Relaxed structures: Co2CrGaO6

Biaxial strain was applied to Co2CrGaO6 in the (0001) plane. Positive strain is tensile. The atoms and the rest of the lattice relaxed, so that the only stress is the imposed one.

Co2CrGaO6 (R3), -1.6% biaxial strain in the (0001) plane, spin-polarized, relaxed in PBEsol (VASP):
{"group": "R3", "cell": {"a": 4.779, "c": 13.394}, "sites": [["Co", "3a", 0, 0, 0.2941], ["Co", "3a", 0, 0, 0.7979], ["Cr", "3a", 0, 0, 0.4904], ["Ga", "3a", 0, 0, 0.9975], ["O", "9b", 0.0052, 0.6958, 0.892], ["O", "9b", 0.012, 0.3093, 0.3922]]}

Co2CrGaO6 (R3), -0.8% biaxial strain in the (0001) plane, spin-polarized, relaxed in PBEsol (VASP):
{"group": "R3", "cell": {"a": 4.818, "c": 13.278}, "sites": [["Co", "3a", 0, 0, 0.2026], ["Co", "3a", 0, 0, 0.7064], ["Cr", "3a", 0, 0, 0.5091], ["Ga", "3a", 0, 0, 0.0018], ["O", "9b", 0.03, 0.6722, 0.7747], ["O", "9b", 0.0367, 0.3583, 0.2744]]}

Co2CrGaO6 (R3), +0.8% biaxial strain in the (0001) plane, spin-polarized, relaxed in PBEsol (VASP):
{"group": "R3", "cell": {"a": 4.895, "c": 13.05}, "sites": [["Co", "3a", 0, 0, 0.2036], ["Co", "3a", 0, 0, 0.7075], ["Cr", "3a", 0, 0, 0.5081], ["Ga", "3a", 0, 0, 0.0003], ["O", "9b", 0.0316, 0.6727, 0.7749], ["O", "9b", 0.0381, 0.3601, 0.2745]]}

Co2CrGaO6 (R3), +1.6% biaxial strain in the (0001) plane, spin-polarized, relaxed in PBEsol (VASP):
{"group": "R3", "cell": {"a": 4.934, "c": 12.939}, "sites": [["Co", "3a", 0, 0, 0.292], ["Co", "3a", 0, 0, 0.7959], ["Cr", "3a", 0, 0, 0.4924], ["Ga", "3a", 0, 0, 0.0004], ["O", "9b", 0.0062, 0.699, 0.8917], ["O", "9b", 0.0111, 0.3057, 0.3922]]}

Co2CrGaO6 (R3), +1.6% biaxial strain in the (0001) plane, other dimensions held, spin-polarized, relaxed in PBEsol (VASP):
{"group": "R3", "cell": {"a": 4.934, "c": 13.163}, "sites": [["Co", "3a", 0, 0, 0.2925], ["Co", "3a", 0, 0, 0.7966], ["Cr", "3a", 0, 0, 0.4915], ["Ga", "3a", 0, 0, 0.9994], ["O", "9b", 0.0056, 0.6986, 0.8918], ["O", "9b", 0.0107, 0.3055, 0.3924]]}
